Relaxed structures: ZrRuO4

In ZrRuO4, a fraction x of the Ru atoms was replaced by Ta. Every composition used one cell of 12 atoms with 2 of these sites, and the atoms and the lattice relaxed.

ZrRuO4 (I41md), relaxed in PBEsol (VASP):
{"group": "I4_1md", "cell": {"a": 6.731, "c": 6.101}, "sites": [["O", "8b", 0, 0.2903, 0.7611], ["O", "8b", 0, 0.3041, 0.2399], ["Ru", "4a", 0, 0, 0.746], ["Zr", "4a", 0, 0, 0.252]]}

ZrTaO4 (I41md), unstable to distortion according to a learned potential, relaxed in PBEsol (VASP):
{"group": "I4_1md", "cell": {"a": 6.866, "c": 6.235}, "sites": [["O", "8b", 0, 0.295, 0.7653], ["O", "8b", 0, 0.3019, 0.237], ["Ta", "4a", 0, 0, 0.7472], ["Zr", "4a", 0, 0, 0.2482]]}
